Ti3Fe4In (P4/mmm)

This crystal was built from Ti3Fe4Ga (P4/mmm) by replacing Ga by In.

Structure relaxed by r2SCAN in the program VASP. Also run on that structure: the hybrid HSE06 (VASP). Relaxed separately: PBEsol (VASP) and the machine-learned potential SevenNet-l3i5.

Computing times, on virtual CPUs of a shared Intel Xeon server
Method | k-points | One run
r2SCAN (VASP) | 13×13×3 | 5.3 min on 1 CPU
PBEsol (VASP) | 13×13×3 | 2.4 min on 1 CPU
mBEEF (VASP) | 13×13×3 | 6.8 min on 1 CPU
HSE06 (VASP) | 14×14×4 | 93 min on 16 CPUs
SevenNet-l3i5 | n/a | under 1 s on 1 CPU
One run is the wall time to compute the 8-atom cell from scratch, at fixed geometry with those k-points, plus any analysis of its bands, orbitals and charges, which differs between methods. HSE06 (VASP) takes its exact exchange from every second k-point along each axis.

The properties listed below are for a state with no moment on Fe. Optical values are for the mean permittivity over polarisations, from direct transitions, broadened by 0.1 eV or more, and lack excitons, local fields and phonons. They have a k-mesh of their own (22×22×6), which can leave them a few per cent off. Free electrons have Gaussian fillings of 0.2 eV here, and an assumed damping of 0.1 eV. In tests on known metals, the reflectance of orange or red light was typically 5 points off, but up to 30 in coloured ones such as copper and gold. In tests on known crystals, the index and extinction at 193 nm were typically 0.1 off, and at times 0.6. HSE06 tends to make a metal's bands too wide and its moments too large, so a GGA is often nearer to measurement. The density of states is a broadened average over interpolated bands, and can be 20% or more from the value at the Fermi level itself.

{"space_group": "P4/mmm (No. 123)", "abc_angstrom": [2.966, 2.966, 12.012], "angles": [90, 90, 90], "sites": [["Ti", "1a", 0, 0, 0], ["Ti", "2g", 0, 0, 0.246], ["Fe", "2h", 0.5, 0.5, 0.1199], ["Fe", "2h", 0.5, 0.5, 0.3565], ["In", "1b", 0, 0, 0.5]]}

Property | Method and value
Formation energy (eV/atom) | r2SCAN gives −0.061, PBEsol gives −0.306, SevenNet-l3i5 gives −0.355
Volume per atom (Å³) | r2SCAN gives 13.21, PBEsol gives 12.89, SevenNet-l3i5 gives 13.47
Reflectance at 589 nm (%) | r2SCAN gives 55.2, PBEsol gives 58.9
Refractive index at 589 nm | r2SCAN gives 4.86, PBEsol gives 4.28
Extinction coefficient at 193 nm | r2SCAN gives 2.30, PBEsol gives 2.28
Bulk modulus (GPa) | SevenNet-l3i5 gives 192
Density of states at E_F (states/eV per atom) | r2SCAN gives 0.42, HSE06 gives 0.21, PBEsol gives 0.68

It has no band gap in r2SCAN, and the states at the Fermi level are mainly Fe d. It has none in HSE06 either.

At 0 K, SevenNet-l3i5 finds no imaginary vibration in a supercell of 32 atoms.